Relaxed structures: NiRe2O8

Sheets with different numbers of (0001) layers were taken from layered NiRe2O8, stacked as in the bulk. Each sheet stands free in vacuum, and its atoms and in-plane lattice relaxed.

NiRe2O8 (P-3m1), spin-polarized, relaxed in r2SCAN+rVV10:
{"group": "P-3m1", "cell": {"a": 5.643, "c": 5.979}, "sites": [["Ni", "1a", 0, 0, 0], ["O", "2d", "1/3", "2/3", 0.5735], ["O", "6i", 0.1661, 0.3322, 0.1921], ["Re", "2d", "1/3", "2/3", 0.2869]]}

NiRe2O8 (P-3m1), spin-polarized, relaxed in rVV10:
{"group": "P-3m1", "cell": {"a": 5.711, "c": 6.038}, "sites": [["Ni", "1a", 0, 0, 0], ["O", "2d", "1/3", "2/3", 0.5749], ["O", "6i", 0.1656, 0.3312, 0.1926], ["Re", "2d", "1/3", "2/3", 0.2871]]}

A sheet of NiRe2O8 (P-3m1), 1 layer, spin-polarized, relaxed in r2SCAN+rVV10:
11
Lattice="5.664 0 0 -2.832 4.9052 0 0 0 19.9434" pbc="T T F"
O 2.832 1.635 6.553
Re 2.832 1.635 8.246
O 1.41 0.814 8.814
O 4.254 0.814 8.814
O 2.832 3.277 8.814
Ni 0 0 9.972
O 0 1.629 11.129
O -1.422 4.091 11.129
O 1.422 4.091 11.129
Re 0 3.27 11.697
O 0 3.27 13.39

A sheet of NiRe2O8 (P-3m1), 1 layer, spin-polarized, relaxed in rVV10:
11
Lattice="5.7252 0 0 -2.8626 4.9581 0 0 0 19.9434" pbc="T T F"
O 2.863 1.653 6.504
Re 2.863 1.653 8.222
O 1.42 0.82 8.796
O 4.305 0.82 8.796
O 2.863 3.318 8.796
Ni 0 0 9.972
O 0 1.64 11.148
O -1.442 4.138 11.148
O 1.442 4.138 11.148
Re 0 3.305 11.721
O 0 3.305 13.439

A sheet of NiRe2O8 (P-3m1), 2 layers, spin-polarized, relaxed in r2SCAN+rVV10:
22
Lattice="5.6486 0 0 -2.8243 4.8919 0 0 0 25.9822" pbc="T T F"
O 2.824 1.631 6.553
Re 2.824 1.631 8.246
O 1.402 0.81 8.81
O 4.246 0.81 8.81
O 2.824 3.273 8.81
Ni 0 0 9.969
O 0 1.629 11.122
O -1.414 4.078 11.122
O 1.414 4.078 11.122
Re 0 3.261 11.696
O 2.824 1.631 12.573
O 0 3.261 13.409
Re 2.824 1.631 14.286
O 1.41 0.814 14.86
O 4.238 0.814 14.86
O 2.824 3.263 14.86
Ni 0 0 16.013
O 0 1.619 17.172
O -1.422 4.082 17.172
O 1.422 4.082 17.172
Re 0 3.261 17.736
O 0 3.261 19.429

A sheet of NiRe2O8 (P-3m1), 2 layers, spin-polarized, relaxed in rVV10:
22
Lattice="5.7148 0 0 -2.8574 4.9492 0 0 0 25.9822" pbc="T T F"
O 2.857 1.65 6.48
Re 2.857 1.65 8.198
O 1.414 0.816 8.767
O 4.301 0.816 8.767
O 2.857 3.316 8.767
Ni 0 0 9.942
O 0 1.642 11.11
O -1.435 4.128 11.11
O 1.435 4.128 11.11
Re 0 3.299 11.688
O 2.857 1.65 12.556
O 0 3.299 13.426
Re 2.857 1.65 14.294
O 1.422 0.821 14.872
O 4.293 0.821 14.872
O 2.857 3.307 14.872
Ni 0 0 16.04
O 0 1.633 17.215
O -1.443 4.133 17.215
O 1.443 4.133 17.215
Re 0 3.299 17.784
O 0 3.299 19.502
